Relaxed structures: SnSi3Ge4

One point defect at a time was put into SnSi3Ge4: Ge interstitial; Sn interstitial. The perfect cell has 32 atoms. Its lattice was held, and the atoms relaxed.

A neutral Ge interstitial in SnSi3Ge4 (I-42m), 32-atom cell, relaxed in r2SCAN:
{"group": "F222", "cell": {"a": 11.371, "b": 11.371, "c": 22.694}, "sites": [["Ge", "4d", 0.25, 0.25, 0.75], ["Ge", "16k", 0.1084, 0.1256, 0.6798], ["Ge", "16k", 0.1147, 0.1356, 0.1832], ["Ge", "16k", 0.1323, 0.1153, 0.9328], ["Ge", "16k", 0.1366, 0.1202, 0.4379], ["Si", "8e", 0.2457, 0, 0], ["Si", "8g", 0, 0, 0.1258], ["Si", "8g", 0, 0, 0.384], ["Si", "8h", 0.25, 0.25, 0.1242], ["Si", "8h", 0.25, 0.25, 0.6264], ["Si", "8j", 0.001, 0.25, 0.75], ["Sn", "8f", 0, 0.245, 0], ["Sn", "8i", 0.25, 0.0072, 0.25]]}

A neutral Ge interstitial in SnSi3Ge4 (I-42m), 32-atom cell, relaxed in PBEsol:
{"group": "F222", "cell": {"a": 11.355, "b": 11.355, "c": 22.657}, "sites": [["Ge", "4d", 0.25, 0.25, 0.75], ["Ge", "16k", 0.1082, 0.1248, 0.6796], ["Ge", "16k", 0.1141, 0.1359, 0.1832], ["Ge", "16k", 0.1327, 0.1153, 0.9326], ["Ge", "16k", 0.1373, 0.1207, 0.438], ["Si", "8e", 0.2453, 0, 0], ["Si", "8g", 0, 0, 0.1257], ["Si", "8g", 0, 0, 0.3851], ["Si", "8h", 0.25, 0.25, 0.1244], ["Si", "8h", 0.25, 0.25, 0.6265], ["Si", "8j", 0.0016, 0.25, 0.75], ["Sn", "8f", 0, 0.2446, 0], ["Sn", "8i", 0.25, 0.0077, 0.25]]}

A neutral Sn interstitial in SnSi3Ge4 (I-42m), 32-atom cell, relaxed in r2SCAN:
33
Lattice="5.6854 -5.6854 0 5.6854 5.6854 0 5.6854 0 11.3469" pbc="T T T"
Sn 2.912 -2.818 0.082
Si 5.668 -0.062 0.07
Si 0.114 -0.022 0.108
Sn 2.865 2.734 0.133
Ge 7.015 -1.38 1.508
Ge 10.09 1.296 1.507
Ge 4.375 1.222 1.589
Ge 7.094 4.347 1.592
Si 8.54 -0.032 2.767
Si 5.748 2.768 2.815
Si 5.695 -2.873 2.87
Si 2.897 -0.067 2.964
Ge 9.823 -1.606 4.046
Ge 7.269 1.458 4.13
Ge 7.21 -4.199 4.217
Ge 4.214 -1.584 4.27
Sn 11.264 -0.122 5.622
Sn 5.767 -0.014 5.642
Si 8.566 -2.805 5.702
Si 8.54 2.739 5.663
Ge 10.035 -4.103 7.117
Ge 12.841 -1.666 7.086
Si 12.855 1.495 7.099
Ge 7.255 -1.422 7.235
Ge 9.832 1.478 7.209
Si 11.434 2.789 8.538
Si 11.441 -2.871 8.575
Sn 14.355 -0.139 8.637
Si 8.579 0.007 8.594
Ge 10.088 -1.355 9.876
Ge 7.056 1.298 9.925
Ge 12.681 1.359 10.056
Ge 10.252 4.146 10.124

A neutral Sn interstitial in SnSi3Ge4 (I-42m), 32-atom cell, relaxed in PBEsol:
33
Lattice="5.6777 -5.6777 0 5.6777 5.6777 0 5.6777 0 11.3283" pbc="T T T"
Sn 2.906 -2.801 0.079
Si 5.655 -0.052 0.054
Si 0.121 -0.005 0.111
Sn 2.842 2.723 0.146
Ge 6.992 -1.364 1.501
Ge 10.077 1.306 1.506
Ge 4.373 1.222 1.589
Ge 7.09 4.362 1.597
Si 8.52 -0.019 2.755
Si 5.749 2.77 2.8
Si 5.685 -2.857 2.872
Si 2.903 -0.059 2.975
Ge 9.773 -1.638 4.001
Ge 7.257 1.466 4.128
Ge 7.192 -4.197 4.215
Ge 4.209 -1.577 4.273
Sn 11.2 -0.128 5.568
Sn 5.751 -0.002 5.64
Si 8.543 -2.802 5.693
Si 8.523 2.751 5.66
Ge 10.005 -4.088 7.118
Ge 12.816 -1.622 7.069
Si 12.864 1.389 7.094
Ge 7.241 -1.43 7.218
Ge 9.83 1.49 7.194
Si 11.446 2.776 8.511
Si 11.423 -2.842 8.561
Si 8.564 0.016 8.57
Sn 14.388 -0.184 8.672
Ge 10.065 -1.341 9.853
Ge 7.038 1.304 9.891
Ge 12.684 1.347 10.025
Ge 10.29 4.082 10.154
